Orthorhombic Al3Ga2NP4 from first principles

Al3Ga2NP4 was derived from Ga5NP4 (Imm2; itself made from GaP by substitution) by replacing 60% of the Ga by Al in an ordered pattern.

How was it computed?
We optimised the atoms and lattice with plane-wave r2SCAN in VASP, keeping the symmetry. We then ran the hybrid HSE06@PBE (GPAW) on the result. For comparison we relaxed it with PBEsol (Quantum ESPRESSO).

Computing times, on virtual CPUs of a shared Intel Xeon server
Method | k-points | One run
r2SCAN (VASP) | 7×7×7 | not given
PBEsol (Quantum ESPRESSO) | 7×7×7 | not given
SCAN (GPAW) | 7×7×7 | 29 min on 8 CPUs
HSE06@PBE (GPAW) | 4×4×4 | 17 min on 4 CPUs
One run is the wall time to compute the 10-atom cell from scratch, at fixed geometry with those k-points, plus any analysis of its bands, orbitals and charges, which differs between methods.

The formation energy's elemental references include orthorhombic P.

What does the calculation predict?
Property | Method and value
Band gap (eV) | r2SCAN gives 1.09, HSE06@PBE gives 1.50, PBEsol gives 0.65
Formation energy (eV/atom) | r2SCAN gives −0.626, PBEsol gives −0.499
Volume per atom (Å³) | r2SCAN gives 18.09, PBEsol gives 18.00
Harmonic-mean electron mass (m_e) | r2SCAN gives 0.444, PBEsol gives 0.428
Harmonic-mean hole mass (m_e) | r2SCAN gives 0.41, PBEsol gives 0.40

In r2SCAN the gap is direct; the valence edge is mainly P p. The tight-binding model GFN1-xTB disagrees on the volume per atom, giving 19.82 Å³.

What is known of its stability?
At 0 K, the machine-learned potential PET-MAD-S 1.6 finds no imaginary vibration in a supercell of 80 atoms. Its r2SCAN energy of mixing from Ga5NP4 and Al5NP4 in the Imm2 structure is +24 meV/atom.

Where are the atoms?
{"space_group": "Imm2 (No. 44)", "abc_angstrom": [3.697, 18.787, 5.211], "angles": [90, 90, 90], "sites": [["N", "2a", 0, 0, 0.2525], ["P", "4d", 0, 0.1931, 0.2521], ["P", "4d", 0, 0.408, 0.2447], ["Ga", "4d", 0, 0.0848, 0.0171], ["Al", "2b", 0.5, 0, 0.4308], ["Al", "4d", 0, 0.2999, 0.0195]]}